Relaxed structures: ZnTe

In ZnTe, one Zn atom in 16 was replaced by Al, Ga or Ag. All runs used one cell of 32 atoms, in which the atoms and the lattice relaxed.

Al substituting for Zn in ZnTe (F-43m), 1 in 16, relaxed in r2SCAN (VASP):
{"group": "I-43m", "cell": {"a": 12.279}, "sites": [["Al", "2a", 0, 0, 0], ["Te", "8c", 0.1265, 0.1265, 0.1265], ["Te", "24g", 0.1246, 0.3749, 0.3749], ["Zn", "6b", 0, 0, 0.5], ["Zn", "24g", 0.0022, 0.2514, 0.7486]]}

Al substituting for Zn in ZnTe (F-43m), 1 in 16, relaxed in PBEsol (Quantum ESPRESSO):
{"group": "I-43m", "cell": {"a": 12.193}, "sites": [["Al", "2a", 0, 0, 0], ["Te", "8c", 0.1268, 0.1268, 0.1268], ["Te", "24g", 0.1244, 0.3748, 0.3748], ["Zn", "6b", 0, 0, 0.5], ["Zn", "24g", 0.0024, 0.2512, 0.7488]]}

Ga substituting for Zn in ZnTe (F-43m), 1 in 16, relaxed in r2SCAN (VASP):
{"group": "I-43m", "cell": {"a": 12.279}, "sites": [["Ga", "2a", 0, 0, 0], ["Te", "8c", 0.1305, 0.1305, 0.1305], ["Te", "24g", 0.1242, 0.1242, 0.6252], ["Zn", "6b", 0, 0, 0.5], ["Zn", "24g", 0.0004, 0.2518, 0.7482]]}

Ga substituting for Zn in ZnTe (F-43m), 1 in 16, relaxed in PBEsol (Quantum ESPRESSO):
{"group": "I-43m", "cell": {"a": 12.187}, "sites": [["Ga", "2a", 0, 0, 0], ["Te", "8c", 0.1301, 0.1301, 0.1301], ["Te", "24g", 0.1243, 0.1243, 0.6251], ["Zn", "6b", 0, 0, 0.5], ["Zn", "24g", 0.0007, 0.2516, 0.7484]]}

Ag substituting for Zn in ZnTe (F-43m), 1 in 16, relaxed in r2SCAN (VASP):
{"group": "I-43m", "cell": {"a": 12.245}, "sites": [["Ag", "2a", 0, 0, 0], ["Te", "8c", 0.129, 0.129, 0.129], ["Te", "24g", 0.1239, 0.1239, 0.626], ["Zn", "6b", 0, 0, 0.5], ["Zn", "24g", 0.0019, 0.2508, 0.2508]]}
